Relaxed structures: BaTeS3

The amount of Sr in BaTeS3 was varied, by putting it in place of one Ba atom in cells of 40 and 20 atoms. In each cell the atoms and the lattice relaxed.

BaTeS3 (Pnma), relaxed in r2SCAN+D4:
{"group": "Pnma", "cell": {"a": 7.482, "b": 6.936, "c": 10.985}, "sites": [["Ba", "4c", 0.2439, 0.25, 0.9131], ["S", "4c", 0.1286, 0.25, 0.4449], ["S", "8d", 0.1217, 0.5132, 0.1588], ["Te", "4c", 0.0229, 0.75, 0.7443]]}

Sr substituting for Ba in BaTeS3 (Pnma), 12.5% Sr, relaxed in HSE06:
40
Lattice="-7.5367 6.9589 -0.0095 7.5367 6.9589 0.0095 -0.0148 -6.9589 -11.0126" pbc="T T T"
S -2.863 1.74 -10.387
S 4.671 1.74 -10.37
Ba -1.838 -1.737 -10.06
Ba -1.838 5.217 -10.06
S 0.885 -3.401 -9.277
S 0.885 6.881 -9.277
S 0.885 -0.077 -9.195
S 0.885 3.557 -9.195
Te -3.958 1.74 -8.306
Te 3.579 1.74 -8.289
Te -0.23 1.74 -8.17
Te 7.356 1.74 -8.203
S 4.658 -0.086 -7.257
S 4.658 3.566 -7.257
S -2.871 -0.056 -7.223
S -2.871 3.536 -7.223
Ba 1.93 -1.758 -6.449
Ba 1.93 5.237 -6.449
S 0.942 8.699 -6.146
S 0.747 1.74 -6.034
S -0.942 -1.848 -4.9
S -0.942 5.327 -4.9
Sr -2.03 1.74 -4.583
Ba -1.925 8.699 -4.548
S -4.59 3.373 -3.761
S 2.872 3.409 -3.756
S -4.664 7.03 -3.766
S 2.946 7.065 -3.752
Te -7.365 5.204 -2.846
Te 0.172 5.235 -2.837
Te -3.571 5.224 -2.707
Te 3.966 5.215 -2.698
S -0.906 0.103 -1.859
S -0.906 3.376 -1.859
S -0.882 7.034 -1.727
S -0.882 10.364 -1.727
Ba 1.819 1.74 -0.985
Ba 1.845 8.699 -0.938
S -4.695 5.205 -0.641
S 2.841 5.233 -0.631

Sr substituting for Ba in BaTeS3 (Pnma), 12.5% Sr, relaxed in PBEsol:
40
Lattice="-7.149 6.8333 -0.0133 7.149 6.8333 0.0133 -0.0197 -6.8333 -10.9169" pbc="T T T"
S -2.619 1.708 -10.289
S 4.518 1.708 -10.266
Ba -1.77 -1.707 -9.971
Ba -1.77 5.123 -9.971
S 0.931 -3.315 -9.218
S 0.935 -0.099 -9.174
S 0.935 3.516 -9.174
S 0.931 6.731 -9.218
Te -3.824 1.708 -8.212
Te 3.322 1.708 -8.189
Te -0.271 1.708 -8.13
Te 6.903 1.708 -8.144
S 4.51 -0.107 -7.154
S 4.51 3.524 -7.154
S -2.631 -0.078 -7.124
S -2.631 3.494 -7.124
Ba 1.806 -1.715 -6.401
Ba 1.806 5.132 -6.401
S 0.972 8.542 -6.088
S 0.84 1.708 -6.007
S -0.994 -1.769 -4.842
S -0.994 5.185 -4.842
Sr -1.898 1.708 -4.542
Ba -1.819 8.542 -4.503
S -4.458 3.29 -3.771
S 2.626 3.32 -3.758
S -4.523 6.93 -3.771
S 2.691 6.96 -3.758
Te -6.919 5.117 -2.794
Te 0.23 5.133 -2.781
Te -3.33 5.129 -2.713
Te 3.819 5.121 -2.7
S -0.95 0.126 -1.788
S -0.95 3.29 -1.788
S -0.938 6.934 -1.692
S -0.938 10.149 -1.692
Ba 1.753 1.708 -0.969
Ba 1.764 8.542 -0.943
S -4.559 5.118 -0.647
S 2.59 5.132 -0.634

Sr substituting for Ba in BaTeS3 (Pnma), 12.5% Sr, relaxed in r2SCAN:
40
Lattice="-7.5504 6.9644 -0.0098 7.5504 6.9644 0.0098 -0.0153 -6.9644 -10.9744" pbc="T T T"
S -2.847 1.741 -10.373
S 4.707 1.741 -10.359
Ba -1.846 -1.739 -10.023
Ba -1.846 5.222 -10.023
S 0.893 -3.396 -9.245
S 0.896 -0.085 -9.176
S 0.896 3.567 -9.176
S 0.893 6.878 -9.245
Te -3.957 1.741 -8.282
Te 3.589 1.741 -8.274
Te 7.374 1.741 -8.16
Te -0.222 1.741 -8.137
S -2.862 -0.062 -7.188
S 4.67 -0.094 -7.229
S -2.862 3.545 -7.188
S 4.67 3.576 -7.229
Ba 1.931 -1.758 -6.43
Ba 1.931 5.24 -6.43
S 0.965 8.706 -6.096
S 0.776 1.741 -5.993
S -0.97 -1.837 -4.907
S -0.97 5.319 -4.907
Sr -2.024 1.741 -4.556
Ba -1.929 8.706 -4.529
S -4.604 3.369 -3.753
S -4.682 7.045 -3.758
S 2.868 3.402 -3.749
S 2.946 7.078 -3.743
Te -7.385 5.21 -2.848
Te 0.166 5.236 -2.838
Te -3.585 5.23 -2.688
Te 3.965 5.216 -2.678
S -0.918 0.112 -1.846
S -0.918 3.37 -1.846
S -0.89 7.049 -1.721
S -0.89 10.362 -1.721
Ba 1.824 1.741 -0.98
Ba 1.852 8.706 -0.941
S -4.731 5.213 -0.616
S 2.819 5.234 -0.606

Sr substituting for Ba in BaTeS3 (Pnma), 25% Sr, relaxed in HSE06:
20
Lattice="0 -6.9568 0 -7.5155 0 -0.0233 -0.0361 0 -10.9508" pbc="T T T"
S -2.888 -5.218 -10.33
Ba -1.846 -1.739 -10.008
S -6.646 -3.405 -9.196
S -6.646 -0.074 -9.196
Te -3.972 -5.218 -8.246
Te -0.242 -5.218 -8.137
S -2.872 -3.419 -7.185
S -2.872 -0.059 -7.185
Ba -5.604 -1.739 -6.43
S -6.753 -5.218 -6.035
S -0.969 -1.739 -4.894
Sr -2.01 -5.218 -4.557
S -4.579 -6.861 -3.762
S -4.579 -3.575 -3.762
Te -7.347 -1.739 -2.869
Te -3.537 -1.739 -2.701
S -0.891 -6.861 -1.804
S -0.891 -3.574 -1.804
Ba -5.683 -5.218 -0.991
S -4.688 -1.739 -0.648

Sr substituting for Ba in BaTeS3 (Pnma), 25% Sr, relaxed in PBEsol:
20
Lattice="0 -6.8392 0 -7.1418 0 -0.0269 -0.0398 0 -10.8462" pbc="T T T"
S -2.657 -5.129 -10.225
Ba -1.781 -1.71 -9.908
S -6.226 -3.326 -9.155
S -6.226 -0.094 -9.155
Te -3.849 -5.129 -8.146
Te -0.292 -5.129 -8.078
S -2.642 -3.343 -7.078
S -2.642 -0.077 -7.078
Ba -5.349 -1.71 -6.385
S -6.311 -5.129 -5.989
S -1.01 -1.71 -4.83
Sr -1.894 -5.129 -4.504
S -4.452 -6.722 -3.768
S -4.452 -3.536 -3.768
Te -6.907 -1.71 -2.811
Te -3.309 -1.71 -2.706
S -0.937 -6.721 -1.753
S -0.937 -3.538 -1.753
Ba -5.383 -5.129 -0.989
S -4.56 -1.71 -0.651

Sr substituting for Ba in BaTeS3 (Pnma), 25% Sr, relaxed in r2SCAN:
20
Lattice="0 -6.9642 0 -7.5318 0 -0.0226 -0.0354 0 -10.9068" pbc="T T T"
S -2.87 -5.223 -10.314
Ba -1.853 -1.741 -9.964
S -6.653 -3.402 -9.165
S -6.653 -0.081 -9.165
Te -3.974 -5.223 -8.222
Te -0.236 -5.223 -8.093
S -2.868 -3.417 -7.149
S -2.868 -0.065 -7.149
Ba -5.616 -1.741 -6.407
S -6.745 -5.223 -5.983
S -0.994 -1.741 -4.9
Sr -2.008 -5.223 -4.524
S -4.594 -6.859 -3.752
S -4.594 -3.587 -3.752
Te -7.368 -1.741 -2.871
Te -3.554 -1.741 -2.678
S -0.901 -6.859 -1.799
S -0.901 -3.587 -1.799
Ba -5.695 -5.223 -0.989
S -4.727 -1.741 -0.62

Sr substituting for Ba in BaTeS3 (Pnma), 25% Sr, relaxed in r2SCAN+D4:
20
Lattice="0 -6.9255 0 -7.4664 0 -0.0229 -0.0357 0 -10.8355" pbc="T T T"
S -2.831 -5.194 -10.254
Ba -1.845 -1.731 -9.895
S -6.586 -3.377 -9.113
S -6.586 -0.086 -9.113
Te -3.947 -5.194 -8.167
Te -0.24 -5.194 -8.04
S -2.834 -3.393 -7.096
S -2.834 -0.07 -7.096
Ba -5.573 -1.731 -6.37
S -6.67 -5.194 -5.936
S -1.001 -1.731 -4.875
Sr -1.981 -5.194 -4.485
S -4.564 -6.815 -3.734
S -4.564 -3.573 -3.734
Te -7.297 -1.731 -2.852
Te -3.519 -1.731 -2.662
S -0.902 -6.814 -1.783
S -0.902 -3.574 -1.783
Ba -5.641 -5.194 -0.986
S -4.703 -1.731 -0.61
